Crystal record: Hg2Sn2BiAs3 (C2)

This crystal was built from ZnSnAs2 (I-42d) by replacing Zn by Hg, then replacing 25% of the As by Bi in an ordered pattern.

Method
We optimised the atoms and lattice with plane-wave r2SCAN in our DFT code, keeping the symmetry. We then ran optB86b-vdW (VASP) on the result. For comparison we relaxed it with PBEsol (our DFT code) and the machine-learned potential PET-OMAD-S.

Computing times, on virtual CPUs of a shared AMD EPYC server
Method | k-points | One run
r2SCAN (our DFT code) | 8×8×8 | 2.9 min on 4 CPUs
r2SCAN (VASP) | 8×8×8 | not given
PBEsol (our DFT code) | 8×8×8 | 3 min on 2 CPUs
optB86b-vdW (VASP) | 8×8×8 | not given
rSCAN (VASP) | 8×8×8 | not given
TASK (VASP) | 8×8×8 | not given
HSE06 (our DFT code) | 8×8×8 | 2.2 min on 16 CPUs
PET-OMAD-S | n/a | under 1 s on 1 CPU
One run is the wall time to compute the 8-atom cell from scratch, at fixed geometry with those k-points, plus any analysis of its bands, orbitals and charges, which differs between methods.

The density of states is a broadened average over interpolated bands, and can be 20% or more from the value at the Fermi level itself.

Structure
Monoclinic, C2 (No. 5), with a = 13.832 Å, b = 6.216 Å, c = 6.379 Å, β = 117.1°
Hg 4c (0.1345, 0.124, 0.312)
Bi 2b (0, 0.918, 1/2)
As 4c (0.2381, 0.347, 0.746), 2a (0, 0.396, 0)
Sn 4c (0.3717, 0.123, 0.125)

Stability
At 0 K, PET-OMAD-S finds no imaginary vibration in a supercell of 64 atoms. Its r2SCAN energy of mixing from HgSnAs2 and HgSnBi2 in the I-42d structure is +17 meV/atom.

Properties
Property | r2SCAN | PBEsol | PET-OMAD-S | optB86b-vdW
Formation energy (eV/atom) | 0.005 | 0.045 | 0.049 | n/a
Volume per atom (Å³) | 30.51 | 29.74 | 29.42 | n/a
Bulk modulus (GPa) | n/a | n/a | 33 | n/a
Density of states within 0.4 eV of E_F (states/eV per atom) | 0.09 | 0.13 | n/a | 0.14

It has no band gap in r2SCAN.